YCo2SiSb (I4mm)

This crystal was modelled from YCo2SiP (I4mm) by replacing P by Sb.

How was it computed?
Our DFT code relaxed the cell in r2SCAN, with our DFT code's soft PAW datasets, plane waves to 500 eV, Gaussian smearing of 0.1 eV. A copy was also relaxed with the hybrid HSE06 (our DFT code), PBEsol (our DFT code) and the machine-learned potential SevenNet-l3i5.

Computing times, on virtual CPUs of a shared AMD EPYC server
Method | k-points | One run
r2SCAN (our DFT code) | 11×11×11 | 2.4 min on 1 CPU
r2SCAN (VASP) | 11×11×11 | not given
PBEsol (our DFT code) | 11×11×11 | 94 s on 1 CPU
r2SCAN+SOC (VASP) | 11×11×11 | not given
mBEEF (VASP) | 11×11×11 | not given
r2SCAN+rVV10 (our DFT code) | 11×11×11 | 80 s on 1 CPU
HISS (our DFT code) | 9×9×9 | 65 s on 12 CPUs
HSE06 (our DFT code) | 9×9×9 | 67 s on 12 CPUs
SevenNet-l3i5 | n/a | under 1 s on 1 CPU
PBEsol+DMFT (w2dynamics) | 12×12×12 | not given
One run is the wall time to compute the 5-atom cell from scratch, at fixed geometry with those k-points, plus any analysis of its bands, orbitals and charges, which differs between methods. DMFT's k-points and times are for primitive cells, which can have fewer atoms, and one run covers its bands and all the iterations of its loop.

r2SCAN tends to overstate a metal's moments. HSE06 tends to make a metal's bands too wide and its moments too large, so a GGA is often nearer to measurement. The density of states is a broadened average over interpolated bands, and can be 20% or more from the value at the Fermi level itself. Bulk YCo2SiSb was computed with parallel spins. At its relaxed geometry under PBEsol, one antiparallel start ends within 15 meV per magnetic atom, so the true order is left open. That test may not hold for r2SCAN, which finds much larger moments.

Where are the atoms?
The crystal is tetragonal (I4mm). Its primitive cell in extended XYZ format, in Å:
5
Lattice="0 -4.0781 0 -4.0781 0 0 2.0391 -2.0391 -5.0655" pbc="T T T"
Si -2.039 -2.039 -1.446
Sb 0 -4.078 -3.809
Co -2.039 -4.078 -2.404
Co 0 -2.039 -2.404
Y 0 -4.078 -0.166

What does the calculation predict?
Property | r2SCAN | HSE06 | PBEsol | SevenNet-l3i5
Formation energy (eV/atom) | −0.585 | n/a | −0.663 | −0.657
Spin moment per atom (μB) | 0.30 | 0.61 | 0.17 | n/a
Volume per atom (Å³) | 16.85 | n/a | 16.35 | 16.66
Bulk modulus (GPa) | n/a | n/a | n/a | 118
Density of states at E_F (states/eV per atom) | 0.48 | 0.35 | 0.71 | n/a
Highest phonon at Γ (cm⁻¹) | 386 | n/a | 399 | 368

It has no band gap in r2SCAN. It has none in HISS or HSE06 either. Dynamical mean-field theory (PBEsol+DMFT in w2dynamics; U = 7.3 eV and J = 0.88 eV on Co d; a static U of 2 eV on Sb p) describes the paramagnet at 600 K. Such results depend on U and J, and some true Mott insulators stay metals. The paramagnet is a Fermi liquid. It has a mass enhancement of 1.7 and no large unscreened d moment.

What is known of its stability?
At 0 K, r2SCAN finds no imaginary vibration at the zone centre.